Tetragonal TbV4Fe8 from first principles

The starting structure is Materials Project mp-1104217.

Method
VASP relaxed the atoms and the lattice in PBE, with PBE PAW potentials (V_pv, Fe_pv, Tb_3), a 520 eV cutoff, Gaussian smearing of 0.1 eV and 6×6×6 k-points along the computed cell's own vectors. The spins are collinear and spin–orbit coupling is left out, so no moment has an orbital part. An atom's moment is the part within a sphere round it, so the atoms' moments needn't add up to the cell's. In a test, such moments on V to Ni lay typically 0.2 to 0.4 μB from measured ordered moments. In a test, a search of spin orders like the one below ended with antiparallel spins for three in four known antiferromagnets, and with parallel ones for seven in eight ferromagnets.

Computing times, on virtual CPUs of a shared Intel Xeon server
Method | k-points | Work | Runs | Total CPU time
PBE (VASP) | 6×6×6 | 1 cell of 13 atoms, relaxed | 6 | 9.8 h
A total includes any relaxation, mostly from another method's geometry, and further runs for band edges, spin states, other properties or references, whose cells and meshes can differ.

The 4f electrons of Tb are frozen in the core, as in Tb³⁺, so no computed moment includes theirs. By Hund's rules the free ion has 9 μB, from spin and orbit together, and a crystal's field can lower that. The PBE formation energy is against the pure elements, each relaxed by the same method, and has no fitted corrections. In a test on known compounds, such values lay typically 0.05 eV per atom from measured enthalpies, and over 0.18 in one case of ten. It doesn't show whether the crystal is stable against other compounds.

Results
Property | Method and value
Net spin moment of the 13-atom cell, without the 4f electrons of Tb | PBE gives 9.33 μB
Formation energy | PBE gives −0.123 eV/atom
Volume | PBE gives 13.01 Å³ per atom

In PBE the state given has antiparallel spins that don't cancel, and no gap or one of under 0.1 eV. Its spins started with sizes of 2.5 μB on V and 3 μB on Fe. The crystal was first relaxed from a start with parallel spins, and two other patterns of signs were then tried at that geometry. The first state is the one given. The nearest other had antiparallel spins that cancel, and lay 57 meV per atom of Fe or V above it. An order that wasn't tried may lie lower. The relaxation kept the symmetry of the atoms and their starting spins. Any distortions of under 0.02 Å were then averaged out.

Structure
The crystal is tetragonal, I4/mmm (No. 139), with a = 8.472 Å, c = 4.713 Å. These and the sites are of the conventional cell, and the computed one has 13 atoms.

Element | Site | Position | Spin moment in PBE, without the 4f electrons of Tb (μB)
V | 8i | 0, 0.3573, 0 | −0.69
Fe | 8f | 1/4, 1/4, 1/4 | 1.54
Fe | 8j | 0, 0.2275, 1/2 | 1.70
Tb | 2a | 0, 0, 0 | −0.28